Relaxed structures: K2GaInO4

In K2GaInO4, every In atom was replaced by Al, Sc, Y or Bi. Each began in the structure of K2GaInO4, and the atoms and the lattice relaxed within its symmetry.

K2GaInO4 (P2/m), relaxed in HSE06 (our DFT code):
{"group": "P2/m", "cell": {"a": 5.505, "b": 3.19, "c": 6.33, "beta": 106.73}, "sites": [["Ga", "1f", 0, 0.5, 0.5], ["In", "1g", 0.5, 0, 0.5], ["K", "1a", 0, 0, 0], ["K", "1e", 0.5, 0.5, 0], ["O", "2m", 0.2115, 0, 0.6762], ["O", "2n", 0.2539, 0.5, 0.3216]]}

K2GaInO4 (P2/m), relaxed in vdW-DF3-opt2 (Quantum ESPRESSO):
{"group": "P2/m", "cell": {"a": 5.54, "b": 3.21, "c": 6.302, "beta": 106.91}, "sites": [["Ga", "1f", 0, 0.5, 0.5], ["In", "1g", 0.5, 0, 0.5], ["K", "1a", 0, 0, 0], ["K", "1e", 0.5, 0.5, 0], ["O", "2m", 0.213, 0, 0.6798], ["O", "2n", 0.2536, 0.5, 0.3174]]}

K2GaInO4 (P2/m), relaxed in LDA (VASP):
{"group": "P2/m", "cell": {"a": 5.463, "b": 3.159, "c": 6.205, "beta": 106.93}, "sites": [["Ga", "1f", 0, 0.5, 0.5], ["In", "1g", 0.5, 0, 0.5], ["K", "1a", 0, 0, 0], ["K", "1e", 0.5, 0.5, 0], ["O", "2m", 0.2116, 0, 0.6795], ["O", "2n", 0.2522, 0.5, 0.3171]]}

K2GaInO4 (P2/m), relaxed in r2SCAN+rVV10 (our DFT code):
{"group": "P2/m", "cell": {"a": 5.488, "b": 3.176, "c": 6.299, "beta": 106.74}, "sites": [["Ga", "1f", 0, 0.5, 0.5], ["In", "1g", 0.5, 0, 0.5], ["K", "1a", 0, 0, 0], ["K", "1e", 0.5, 0.5, 0], ["O", "2m", 0.2113, 0, 0.6777], ["O", "2n", 0.2528, 0.5, 0.3192]]}

K2GaInO4 (P2/m), relaxed in HISS+SOC (our DFT code):
{"group": "P2/m", "cell": {"a": 5.464, "b": 3.166, "c": 6.296, "beta": 106.69}, "sites": [["Ga", "1f", 0, 0.5, 0.5], ["In", "1g", 0.5, 0, 0.5], ["K", "1a", 0, 0, 0], ["K", "1e", 0.5, 0.5, 0], ["O", "2m", 0.2112, 0, 0.6753], ["O", "2n", 0.2543, 0.5, 0.3226]]}

K2GaAlO4 (P2/m), relaxed in PBEsol (our DFT code):
{"group": "P2/m", "cell": {"a": 5.198, "b": 2.995, "c": 6.204, "beta": 106.22}, "sites": [["Al", "1g", 0.5, 0, 0.5], ["Ga", "1f", 0, 0.5, 0.5], ["K", "1a", 0, 0, 0], ["K", "1e", 0.5, 0.5, 0], ["O", "2m", 0.2324, 0, 0.6702], ["O", "2n", 0.2856, 0.5, 0.3303]]}

K2GaAlO4 (P2/m), relaxed in r2SCAN (our DFT code):
{"group": "P2/m", "cell": {"a": 5.185, "b": 2.988, "c": 6.238, "beta": 106.08}, "sites": [["Al", "1g", 0.5, 0, 0.5], ["Ga", "1f", 0, 0.5, 0.5], ["K", "1a", 0, 0, 0], ["K", "1e", 0.5, 0.5, 0], ["O", "2m", 0.2317, 0, 0.6684], ["O", "2n", 0.286, 0.5, 0.3322]]}

K2GaAlO4 (P2/m), relaxed in LDA (VASP):
{"group": "P2/m", "cell": {"a": 5.145, "b": 2.965, "c": 6.136, "beta": 106.23}, "sites": [["Al", "1g", 0.5, 0, 0.5], ["Ga", "1f", 0, 0.5, 0.5], ["K", "1a", 0, 0, 0], ["K", "1e", 0.5, 0.5, 0], ["O", "2m", 0.2325, 0, 0.6707], ["O", "2n", 0.2854, 0.5, 0.33]]}

K2GaAlO4 (P2/m), relaxed in r2SCAN+rVV10 (our DFT code):
{"group": "P2/m", "cell": {"a": 5.169, "b": 2.979, "c": 6.216, "beta": 106.08}, "sites": [["Al", "1g", 0.5, 0, 0.5], ["Ga", "1f", 0, 0.5, 0.5], ["K", "1a", 0, 0, 0], ["K", "1e", 0.5, 0.5, 0], ["O", "2m", 0.2319, 0, 0.6691], ["O", "2n", 0.2858, 0.5, 0.3316]]}

K2GaAlO4 (P2/m), relaxed in HISS+SOC (our DFT code):
{"group": "P2/m", "cell": {"a": 5.154, "b": 2.971, "c": 6.209, "beta": 106.06}, "sites": [["Al", "1g", 0.5, 0, 0.5], ["Ga", "1f", 0, 0.5, 0.5], ["K", "1a", 0, 0, 0], ["K", "1e", 0.5, 0.5, 0], ["O", "2m", 0.2306, 0, 0.6674], ["O", "2n", 0.2855, 0.5, 0.333]]}

K2GaScO4 (P2/m), relaxed in PBEsol (our DFT code):
{"group": "P2/m", "cell": {"a": 5.419, "b": 3.126, "c": 6.305, "beta": 106.98}, "sites": [["Ga", "1f", 0, 0.5, 0.5], ["K", "1a", 0, 0, 0], ["K", "1e", 0.5, 0.5, 0], ["O", "2m", 0.2156, 0, 0.6756], ["O", "2n", 0.2681, 0.5, 0.3212], ["Sc", "1g", 0.5, 0, 0.5]]}

K2GaScO4 (P2/m), relaxed in LDA (VASP):
{"group": "P2/m", "cell": {"a": 5.362, "b": 3.095, "c": 6.229, "beta": 107.0}, "sites": [["Ga", "1f", 0, 0.5, 0.5], ["K", "1a", 0, 0, 0], ["K", "1e", 0.5, 0.5, 0], ["O", "2m", 0.2154, 0, 0.6764], ["O", "2n", 0.2669, 0.5, 0.32], ["Sc", "1g", 0.5, 0, 0.5]]}

K2GaScO4 (P2/m), relaxed in r2SCAN+rVV10 (our DFT code):
{"group": "P2/m", "cell": {"a": 5.4, "b": 3.121, "c": 6.318, "beta": 106.82}, "sites": [["Ga", "1f", 0, 0.5, 0.5], ["K", "1a", 0, 0, 0], ["K", "1e", 0.5, 0.5, 0], ["O", "2m", 0.2146, 0, 0.6749], ["O", "2n", 0.2661, 0.5, 0.322], ["Sc", "1g", 0.5, 0, 0.5]]}

K2GaScO4 (P2/m), relaxed in HISS+SOC (our DFT code):
{"group": "P2/m", "cell": {"a": 5.392, "b": 3.119, "c": 6.314, "beta": 106.75}, "sites": [["Ga", "1f", 0, 0.5, 0.5], ["K", "1a", 0, 0, 0], ["K", "1e", 0.5, 0.5, 0], ["O", "2m", 0.2136, 0, 0.673], ["O", "2n", 0.2655, 0.5, 0.3245], ["Sc", "1g", 0.5, 0, 0.5]]}

K2GaYO4 (P2/m), relaxed in PBEsol (our DFT code):
{"group": "P2/m", "cell": {"a": 5.582, "b": 3.281, "c": 6.387, "beta": 107.4}, "sites": [["Ga", "1f", 0, 0.5, 0.5], ["K", "1a", 0, 0, 0], ["K", "1e", 0.5, 0.5, 0], ["O", "2m", 0.2085, 0, 0.6808], ["O", "2n", 0.2489, 0.5, 0.3172], ["Y", "1g", 0.5, 0, 0.5]]}

K2GaYO4 (P2/m), relaxed in r2SCAN (our DFT code):
{"group": "P2/m", "cell": {"a": 5.592, "b": 3.289, "c": 6.422, "beta": 107.29}, "sites": [["Ga", "1f", 0, 0.5, 0.5], ["K", "1a", 0, 0, 0], ["K", "1e", 0.5, 0.5, 0], ["O", "2m", 0.2078, 0, 0.6798], ["O", "2n", 0.2465, 0.5, 0.3193], ["Y", "1g", 0.5, 0, 0.5]]}

K2GaYO4 (P2/m), relaxed in LDA (VASP):
{"group": "P2/m", "cell": {"a": 5.526, "b": 3.245, "c": 6.302, "beta": 107.47}, "sites": [["Ga", "1f", 0, 0.5, 0.5], ["K", "1a", 0, 0, 0], ["K", "1e", 0.5, 0.5, 0], ["O", "2m", 0.2079, 0, 0.6814], ["O", "2n", 0.248, 0.5, 0.3156], ["Y", "1g", 0.5, 0, 0.5]]}

K2GaYO4 (P2/m), relaxed in r2SCAN+rVV10 (our DFT code):
{"group": "P2/m", "cell": {"a": 5.573, "b": 3.277, "c": 6.395, "beta": 107.31}, "sites": [["Ga", "1f", 0, 0.5, 0.5], ["K", "1a", 0, 0, 0], ["K", "1e", 0.5, 0.5, 0], ["O", "2m", 0.2077, 0, 0.6804], ["O", "2n", 0.2462, 0.5, 0.318], ["Y", "1g", 0.5, 0, 0.5]]}

K2GaYO4 (P2/m), relaxed in HISS+SOC (our DFT code):
{"group": "P2/m", "cell": {"a": 5.564, "b": 3.275, "c": 6.388, "beta": 107.23}, "sites": [["Ga", "1f", 0, 0.5, 0.5], ["K", "1a", 0, 0, 0], ["K", "1e", 0.5, 0.5, 0], ["O", "2m", 0.2073, 0, 0.6787], ["O", "2n", 0.2452, 0.5, 0.3216], ["Y", "1g", 0.5, 0, 0.5]]}

K2GaBiO4 (P2/m), unstable to distortion according to a learned potential, relaxed in PBEsol (our DFT code):
{"group": "P2/m", "cell": {"a": 5.823, "b": 3.336, "c": 6.365, "beta": 107.59}, "sites": [["Bi", "1g", 0.5, 0, 0.5], ["Ga", "1f", 0, 0.5, 0.5], ["K", "1a", 0, 0, 0], ["K", "1e", 0.5, 0.5, 0], ["O", "2m", 0.2025, 0, 0.683], ["O", "2n", 0.2243, 0.5, 0.3132]]}

K2GaBiO4 (P2/m), unstable to distortion according to a learned potential, relaxed in r2SCAN (our DFT code):
{"group": "P2/m", "cell": {"a": 5.828, "b": 3.341, "c": 6.395, "beta": 107.52}, "sites": [["Bi", "1g", 0.5, 0, 0.5], ["Ga", "1f", 0, 0.5, 0.5], ["K", "1a", 0, 0, 0], ["K", "1e", 0.5, 0.5, 0], ["O", "2m", 0.202, 0, 0.6818], ["O", "2n", 0.2236, 0.5, 0.3159]]}

K2GaBiO4 (P2/m), unstable to distortion according to a learned potential, relaxed in vdW-DF3-opt2 (Quantum ESPRESSO):
{"group": "P2/m", "cell": {"a": 5.851, "b": 3.359, "c": 6.374, "beta": 107.58}, "sites": [["Bi", "1g", 0.5, 0, 0.5], ["Ga", "1f", 0, 0.5, 0.5], ["K", "1a", 0, 0, 0], ["K", "1e", 0.5, 0.5, 0], ["O", "2m", 0.2036, 0, 0.6846], ["O", "2n", 0.2253, 0.5, 0.3118]]}

K2GaBiO4 (P2/m), unstable to distortion according to a learned potential, relaxed in LDA (VASP):
{"group": "P2/m", "cell": {"a": 5.778, "b": 3.298, "c": 6.272, "beta": 107.66}, "sites": [["Bi", "1g", 0.5, 0, 0.5], ["Ga", "1f", 0, 0.5, 0.5], ["K", "1a", 0, 0, 0], ["K", "1e", 0.5, 0.5, 0], ["O", "2m", 0.2016, 0, 0.6837], ["O", "2n", 0.2231, 0.5, 0.3114]]}

K2GaBiO4 (P2/m), unstable to distortion according to a learned potential, relaxed in r2SCAN+rVV10 (our DFT code):
{"group": "P2/m", "cell": {"a": 5.812, "b": 3.323, "c": 6.361, "beta": 107.49}, "sites": [["Bi", "1g", 0.5, 0, 0.5], ["Ga", "1f", 0, 0.5, 0.5], ["K", "1a", 0, 0, 0], ["K", "1e", 0.5, 0.5, 0], ["O", "2m", 0.2016, 0, 0.6822], ["O", "2n", 0.2234, 0.5, 0.3143]]}

K2GaBiO4 (P2/m), unstable to distortion according to a learned potential, relaxed in HISS+SOC (our DFT code):
{"group": "P2/m", "cell": {"a": 5.786, "b": 3.322, "c": 6.372, "beta": 107.51}, "sites": [["Bi", "1g", 0.5, 0, 0.5], ["Ga", "1f", 0, 0.5, 0.5], ["K", "1a", 0, 0, 0], ["K", "1e", 0.5, 0.5, 0], ["O", "2m", 0.2027, 0, 0.6805], ["O", "2n", 0.2239, 0.5, 0.3186]]}

K2GaYO4 (P2/m), held on the lattice of K2GaInO4, relaxed in HSE06 (our DFT code):
{"group": "P2/m", "cell": {"a": 5.505, "b": 3.19, "c": 6.33, "beta": 106.73}, "sites": [["Ga", "1f", 0, 0.5, 0.5], ["K", "1a", 0, 0, 0], ["K", "1e", 0.5, 0.5, 0], ["O", "2m", 0.2055, 0, 0.6801], ["O", "2n", 0.2478, 0.5, 0.3143], ["Y", "1g", 0.5, 0, 0.5]]}

K2GaYO4 (P2/m), held on the lattice of K2GaInO4, relaxed in PBEsol (our DFT code):
{"group": "P2/m", "cell": {"a": 5.514, "b": 3.193, "c": 6.287, "beta": 106.87}, "sites": [["Ga", "1f", 0, 0.5, 0.5], ["K", "1a", 0, 0, 0], ["K", "1e", 0.5, 0.5, 0], ["O", "2m", 0.2062, 0, 0.6821], ["O", "2n", 0.2494, 0.5, 0.3115], ["Y", "1g", 0.5, 0, 0.5]]}

K2GaYO4 (P2/m), held on the lattice of K2GaInO4, relaxed in r2SCAN (our DFT code):
{"group": "P2/m", "cell": {"a": 5.506, "b": 3.189, "c": 6.327, "beta": 106.73}, "sites": [["Ga", "1f", 0, 0.5, 0.5], ["K", "1a", 0, 0, 0], ["K", "1e", 0.5, 0.5, 0], ["O", "2m", 0.2052, 0, 0.6809], ["O", "2n", 0.247, 0.5, 0.3129], ["Y", "1g", 0.5, 0, 0.5]]}

K2GaYO4 (P2/m), held on the lattice of K2GaInO4, relaxed in LDA (VASP):
{"group": "P2/m", "cell": {"a": 5.463, "b": 3.159, "c": 6.206, "beta": 106.93}, "sites": [["Ga", "1f", 0, 0.5, 0.5], ["K", "1a", 0, 0, 0], ["K", "1e", 0.5, 0.5, 0], ["O", "2m", 0.2058, 0, 0.6826], ["O", "2n", 0.2484, 0.5, 0.3103], ["Y", "1g", 0.5, 0, 0.5]]}

K2GaYO4 (P2/m), held on the lattice of K2GaInO4, relaxed in r2SCAN+rVV10 (our DFT code):
{"group": "P2/m", "cell": {"a": 5.488, "b": 3.176, "c": 6.299, "beta": 106.74}, "sites": [["Ga", "1f", 0, 0.5, 0.5], ["K", "1a", 0, 0, 0], ["K", "1e", 0.5, 0.5, 0], ["O", "2m", 0.2053, 0, 0.6816], ["O", "2n", 0.2467, 0.5, 0.3118], ["Y", "1g", 0.5, 0, 0.5]]}

K2GaYO4 (P2/m), held on the lattice of K2GaInO4, relaxed in HISS+SOC (our DFT code):
{"group": "P2/m", "cell": {"a": 5.465, "b": 3.166, "c": 6.296, "beta": 106.69}, "sites": [["Ga", "1f", 0, 0.5, 0.5], ["K", "1a", 0, 0, 0], ["K", "1e", 0.5, 0.5, 0], ["O", "2m", 0.2048, 0, 0.6798], ["O", "2n", 0.2458, 0.5, 0.3144], ["Y", "1g", 0.5, 0, 0.5]]}
